Crystal record: Rh2PtAl (P4/mmm)

Rh2PtAl was modelled from Rh2PtSn (P4/mmm) by replacing Sn by Al.

How was it computed?
Structure relaxed by r2SCAN in a DFT program. Relaxed separately: the hybrid HSE06.

Computing times, on virtual CPUs of a shared AMD EPYC server
Method | k-points | One run
r2SCAN | 10×10×10 | 31 s on 1 CPU
r2SCAN+SOC | 10×10×10 | 59 s on 1 CPU
HSE06 | 8×8×8 | 45 s on 2 CPUs
PBEsol+DMFT (w2dynamics) | 16×16×16 | not given
One run is the wall time to compute the 4-atom cell from scratch, at fixed geometry with those k-points, plus any analysis of its bands, orbitals and charges, which differs between methods. DMFT's k-points and times are for primitive cells, which can have fewer atoms, and one run covers its bands and all the iterations of its loop.

The plasma energy is the unscreened one, from the bands' slopes on the Fermi surface, which was sampled on a fine grid of its own, and not on the k-mesh. It is not the plasmon's energy, which is shifted by transitions between bands. Among metals that have been measured, Drude fits to optical data mostly come within 10% of such values for simple and noble metals. They are up to about 40% lower for transition metals and their compounds, and lower still for strongly correlated ones. The mean over directions is a root mean square. Spin-orbit coupling can matter with Pt: in tests on metals with 5d elements, it lowered the plasma energy by 5% typically and 17% at most. The resistivity is only the part that phonons cause in a perfect, ordered crystal, by the Boltzmann equation with harmonic phonons and no thermal expansion. In tests, half of 74 compounds measured 1.1 to 2 times r2SCAN's value, or 1.2 to 2.1 times PBEsol's, in part from their defects. A quarter measured more, carbides often several times as much, and a few about a third less than was computed. Spin-orbit coupling is left out, and can matter with Pt: in tests with Ta, W, Re, Ir and Pt, leaving it out put the resistivity 4 to 36% low. The mean over directions is the inverse of the mean conductivity, and is near a polycrystal's value. HSE06 tends to make a metal's bands too wide and its moments too large, so a GGA is often nearer to measurement.

Where are the atoms?
The crystal is tetragonal (P4/mmm). Its primitive cell in JSON:
{"lattice_angstrom": [[3.8592, 0.0, 0.0], [0.0, 3.8592, 0.0], [0.0, 0.0, 3.7654]], "species": ["Rh", "Rh", "Al", "Pt"], "fractional": [[0.0, 0.5, 0.5], [0.5, 0.0, 0.5], [0.5, 0.5, 0.0], [0.0, 0.0, 0.0]]}

What does the calculation predict?
Formation energy (eV/atom): r2SCAN gives −0.585, HSE06 gives −0.713
Volume per atom (Å³): r2SCAN gives 14.02, HSE06 gives 13.86
Resistivity from phonons at 300 K (mean over directions), in μΩ cm: r2SCAN gives 12.6
Drude plasma energy (mean over directions), in eV: r2SCAN gives 6.10

It has no band gap in r2SCAN, and the states at the Fermi level are mainly Rh d. It has none in HSE06 either. Dynamical mean-field theory (PBEsol+DMFT in w2dynamics; U = 4.5 eV and J = 0.67 eV on Rh d) describes the paramagnet at 600 K. Such results depend on U and J. The paramagnet is a Fermi liquid. It has a mass enhancement of 1.1 and no large unscreened d moment.

What is known of its stability?
At 0 K, r2SCAN finds no imaginary vibration in a supercell of 144 atoms.